Relaxed structures: Sc4In3AlN8

One point defect at a time was put into Sc4In3AlN8: N vacancy (next to 2 Al, 3 In and 1 Sc); Al-on-In antisite (site 2 of 3). The perfect cell has 32 atoms. Its lattice was held, and the atoms relaxed.

Sc4In3AlN8 (Pm), relaxed in PBEsol:
{"group": "Pm", "cell": {"a": 5.502, "b": 3.183, "c": 10.517, "beta": 99.85}, "sites": [["Al", "1b", 0.749, 0.5, 0.7433], ["In", "1a", 0.9963, 0, 0.9955], ["In", "1b", 0.2525, 0.5, 0.2567], ["In", "1b", 0.4998, 0.5, 0.9938], ["N", "1a", 0.1193, 0, 0.3857], ["N", "1a", 0.3757, 0, 0.1238], ["N", "1a", 0.6331, 0, 0.8571], ["N", "1a", 0.868, 0, 0.6316], ["N", "1b", 0.1096, 0.5, 0.861], ["N", "1b", 0.3836, 0.5, 0.6269], ["N", "1b", 0.6383, 0.5, 0.3811], ["N", "1b", 0.8692, 0.5, 0.1291], ["Sc", "1a", 0.2498, 0, 0.7501], ["Sc", "1a", 0.5037, 0, 0.506], ["Sc", "1a", 0.7525, 0, 0.2526], ["Sc", "1b", 0.9996, 0.5, 0.5056]]}

Sc4In3AlN8 (Pm), relaxed in r2SCAN+rVV10:
{"group": "Pm", "cell": {"a": 5.512, "b": 3.188, "c": 10.54, "beta": 99.87}, "sites": [["Al", "1b", 0.7491, 0.5, 0.7442], ["In", "1a", 0.9964, 0, 0.9954], ["In", "1b", 0.2521, 0.5, 0.2558], ["In", "1b", 0.5, 0.5, 0.994], ["N", "1a", 0.12, 0, 0.3847], ["N", "1a", 0.3759, 0, 0.1235], ["N", "1a", 0.633, 0, 0.858], ["N", "1a", 0.8676, 0, 0.6322], ["N", "1b", 0.1094, 0.5, 0.8621], ["N", "1b", 0.3846, 0.5, 0.6276], ["N", "1b", 0.6369, 0.5, 0.3804], ["N", "1b", 0.87, 0.5, 0.1283], ["Sc", "1a", 0.2497, 0, 0.7502], ["Sc", "1a", 0.5039, 0, 0.5061], ["Sc", "1a", 0.752, 0, 0.2521], ["Sc", "1b", 0.9995, 0.5, 0.5053]]}

A neutral N vacancy (next to 2 Al, 3 In and 1 Sc) in Sc4In3AlN8 (Pm), 32-atom cell, relaxed in r2SCAN:
31
Lattice="-5.5239 3.1946 -0.0078 5.5239 3.1946 0.0078 1.8266 -3.1946 -10.4044" pbc="T T T"
In 1.852 0 -10.385
In 1.829 3.195 -10.376
In -0.981 -1.539 -10.317
In -0.981 1.539 -10.317
N 1.096 -1.604 -8.949
N 3.598 0 -8.918
N 1.096 1.604 -8.949
Sc 0.032 0 -7.784
Sc 0.003 3.195 -7.808
Al 2.685 -1.454 -7.656
Al 2.685 1.454 -7.656
N 1.863 0 -6.57
N -1.011 1.586 -6.609
N 4.512 1.608 -6.601
N 1.911 3.195 -6.626
Sc -1.874 0 -5.306
Sc 3.678 0 -5.23
Sc 0.915 1.604 -5.228
Sc 6.439 1.59 -5.22
N 0.026 0 -4.012
N -2.823 1.595 -3.976
N 2.7 1.6 -3.969
N 0.033 3.195 -4.028
In -0.935 1.587 -2.663
In 4.589 1.607 -2.656
Sc 1.841 0 -2.644
Sc 1.847 3.195 -2.621
N 0.943 1.588 -1.353
N 0.943 4.801 -1.353
N -1.817 3.195 -1.346
N 3.641 3.195 -1.223

A neutral N vacancy (next to 2 Al, 3 In and 1 Sc) in Sc4In3AlN8 (Pm), 32-atom cell, relaxed in PBEsol:
31
Lattice="-5.5015 3.1833 -0.0091 5.5015 3.1833 0.0091 1.8166 -3.1833 -10.3593" pbc="T T T"
In -0.982 -1.532 -10.265
In 1.84 0 -10.343
In -0.982 1.532 -10.265
In 1.815 3.183 -10.334
N 1.08 -1.598 -8.904
N 3.579 0 -8.872
N 1.08 1.598 -8.904
Sc -0.003 3.183 -7.772
Sc 0.04 0 -7.745
Al 2.677 -1.462 -7.617
Al 2.677 1.462 -7.617
N -0.999 1.581 -6.573
N 4.503 1.602 -6.564
N 1.903 3.183 -6.596
N 1.849 0 -6.53
Sc -1.864 0 -5.277
Sc 3.662 0 -5.207
Sc 0.909 1.599 -5.21
Sc 6.411 1.584 -5.2
N 0.031 0 -4.004
N -2.818 1.589 -3.967
N 2.683 1.595 -3.958
N 0.037 3.183 -4.018
In -0.933 1.581 -2.661
In 4.568 1.602 -2.652
Sc 1.831 0 -2.638
Sc 1.838 3.183 -2.613
N 0.943 1.581 -1.355
N 0.943 4.785 -1.355
N -1.814 3.183 -1.341
N 3.62 3.183 -1.218

A neutral N vacancy (next to 2 Al, 3 In and 1 Sc) in Sc4In3AlN8 (Pm), 32-atom cell, relaxed in r2SCAN+rVV10:
31
Lattice="-5.5117 3.1878 -0.0079 5.5117 3.1878 0.0079 1.8224 -3.1878 -10.3816" pbc="T T T"
In 1.848 0 -10.365
In 1.83 3.188 -10.351
In -0.977 -1.537 -10.293
In -0.977 1.537 -10.293
N 1.087 -1.6 -8.932
N 3.588 0 -8.9
N 1.087 1.6 -8.932
Sc 0.03 0 -7.769
Sc 0.002 3.188 -7.792
Al 2.68 -1.455 -7.641
Al 2.68 1.455 -7.641
N 1.858 0 -6.555
N -1.008 1.584 -6.593
N 4.504 1.604 -6.585
N 1.907 3.188 -6.615
Sc -1.869 0 -5.29
Sc 3.67 0 -5.218
Sc 0.912 1.601 -5.219
Sc 6.423 1.587 -5.211
N 0.027 0 -4.004
N -2.817 1.591 -3.967
N 2.695 1.597 -3.959
N 0.033 3.188 -4.016
In -0.933 1.583 -2.657
Sc 1.837 0 -2.638
In 4.579 1.605 -2.649
Sc 1.842 3.188 -2.616
N 0.942 1.584 -1.348
N -1.815 3.188 -1.34
N 0.942 4.791 -1.348
N 3.635 3.188 -1.221

A neutral Al-on-In antisite (site 2 of 3) in Sc4In3AlN8 (Pm), 32-atom cell, relaxed in r2SCAN:
32
Lattice="-5.5239 3.1946 -0.0078 5.5239 3.1946 0.0078 1.8266 -3.1946 -10.4044" pbc="T T T"
In -3.689 0.01 -10.39
In 1.835 -0.01 -10.382
In -0.945 1.597 -10.382
In 4.593 1.597 -10.368
N 0.964 -1.597 -8.981
N 0.942 1.597 -9.002
N -1.935 -0.001 -8.938
N 3.589 0.001 -8.931
Sc -0.014 0.002 -7.803
Sc -0.014 3.193 -7.803
Al -2.774 1.597 -7.745
Al 2.75 1.597 -7.744
N 1.875 -0.012 -6.558
N 1.875 3.207 -6.558
N -0.985 1.597 -6.537
N 4.567 1.597 -6.497
Sc 0.929 -1.597 -5.241
Sc -1.857 0.008 -5.238
Sc 3.667 -0.008 -5.23
Sc 0.911 1.597 -5.22
N 2.697 1.597 -3.962
N -0.014 0.084 -3.919
N -2.742 1.597 -3.903
N -0.014 3.11 -3.919
Al -0.933 1.597 -2.681
In 4.602 1.597 -2.658
Sc 1.837 0.003 -2.61
Sc 1.837 3.192 -2.61
N 0.909 1.597 -1.388
N -1.795 3.108 -1.385
N 3.729 3.281 -1.378
N 0.957 4.792 -1.323

A neutral Al-on-In antisite (site 2 of 3) in Sc4In3AlN8 (Pm), 32-atom cell, relaxed in PBEsol:
32
Lattice="-5.5015 3.1833 -0.0091 5.5015 3.1833 0.0091 1.8166 -3.1833 -10.3593" pbc="T T T"
In -3.677 0.009 -10.347
In 1.824 -0.009 -10.338
In -0.943 1.592 -10.34
In 4.571 1.592 -10.316
N 0.936 1.592 -8.95
N 0.954 -1.592 -8.932
N -1.931 0.002 -8.894
N 3.57 -0.002 -8.885
Sc -0.017 0.002 -7.768
Sc 5.484 -0.002 -7.759
Al -2.766 1.592 -7.705
Al 2.731 1.592 -7.701
N 1.862 -0.012 -6.523
N -0.977 1.592 -6.503
N 4.551 1.592 -6.461
N 1.862 3.195 -6.523
Sc 0.923 -1.592 -5.217
Sc -1.849 0.008 -5.214
Sc 3.652 -0.008 -5.205
Sc 0.907 1.592 -5.203
N 2.68 1.592 -3.951
N -0.009 0.085 -3.911
N -2.736 1.592 -3.892
N -0.009 3.099 -3.911
Al -0.919 1.592 -2.673
In 4.583 1.592 -2.657
Sc 1.83 0.002 -2.602
Sc 1.83 3.182 -2.602
N 0.9 1.592 -1.399
N -1.789 3.098 -1.383
N 3.713 3.269 -1.374
N 0.957 4.775 -1.324

A neutral Al-on-In antisite (site 2 of 3) in Sc4In3AlN8 (Pm), 32-atom cell, relaxed in r2SCAN+rVV10:
32
Lattice="-5.5117 3.1878 -0.0079 5.5117 3.1878 0.0079 1.8224 -3.1878 -10.3816" pbc="T T T"
In -3.682 0.009 -10.368
In 1.83 -0.009 -10.36
In -0.943 1.594 -10.361
In 4.582 1.594 -10.343
N 0.963 -1.594 -8.961
N 0.944 1.594 -8.98
N -1.929 0.002 -8.921
N 3.582 -0.002 -8.914
Sc -0.014 0.001 -7.786
Sc 5.498 -0.001 -7.779
Al -2.768 1.594 -7.729
Al 2.74 1.594 -7.727
N 1.871 -0.012 -6.544
N -0.982 1.594 -6.523
N 4.557 1.594 -6.483
N 1.871 3.199 -6.544
Sc 0.926 -1.594 -5.228
Sc -1.852 0.008 -5.225
Sc 3.66 -0.008 -5.218
Sc 0.91 1.594 -5.212
N 2.692 1.594 -3.953
N -0.013 0.083 -3.911
N -2.735 1.594 -3.893
N -0.013 3.104 -3.911
Al -0.923 1.594 -2.673
In 4.592 1.594 -2.652
Sc 1.834 0.002 -2.604
Sc 1.834 3.186 -2.604
N 0.896 1.594 -1.391
N -1.795 3.105 -1.379
N 3.717 3.27 -1.371
N 0.954 4.782 -1.32
